Crystal record: Mg2Rh (P-62m)

The starting structure is a calculated one from the Alexandria database (agm003266640).

We optimised the atoms and lattice with plane-wave r2SCAN in our DFT code, keeping the symmetry. For comparison we relaxed it with PBEsol (our DFT code) and the machine-learned potential PET-OMat-S.

Computing times, on virtual CPUs of a shared Intel Xeon server
Method | k-points | One run
r2SCAN (our DFT code) | 5×5×11 | 55 s on 1 CPU
r2SCAN (VASP) | 5×5×11 | not given
PBEsol (our DFT code) | 5×5×11 | 44 s on 1 CPU
OFR2 (VASP) | 5×5×11 | not given
r2SCAN (VASP, second run) | 5×5×11 | not given
HSE06 (our DFT code) | 5×5×10 | 69 s on 6 CPUs
HSEsol (our DFT code) | 5×5×10 | 82 s on 6 CPUs
PET-OMat-S | n/a | under 1 s on 1 CPU
One run is the wall time to compute the 9-atom cell from scratch, at fixed geometry with those k-points, plus any analysis of its bands, orbitals and charges, which differs between methods.

The density of states is a broadened average over interpolated bands, and can be 20% or more from the value at the Fermi level itself.

The crystal is hexagonal, P-62m (No. 189), with a = 7.460 Å, c = 3.133 Å. Its sites are Mg 3f (0, 0.6132, 0), 3g (0, 0.2802, 1/2); Rh 1a (0, 0, 0), 2d (1/3, 2/3, 1/2).

At 0 K, PBEsol finds no imaginary vibration at the zone centre, though PET-OMat-S finds it unstable, with imaginary vibration in a supercell of 36 atoms (down to 27i cm⁻¹).

Property | r2SCAN | PBEsol | PET-OMat-S
Formation energy (eV/atom) | −0.375 | −0.323 | −0.364
Volume per atom (Å³) | 16.77 | 16.64 | 17.20
Bulk modulus (GPa) | n/a | 86 | 79
Density of states at E_F (states/eV per atom) | 0.33 | 0.35 | n/a
Shear modulus (GPa) | n/a | 37 | 31
Debye temperature from elasticity (K) | n/a | 352 | 327
Highest phonon at Γ (cm⁻¹) | n/a | 347 | 338

It has no band gap in r2SCAN. It has none in HSE06 or HSEsol either.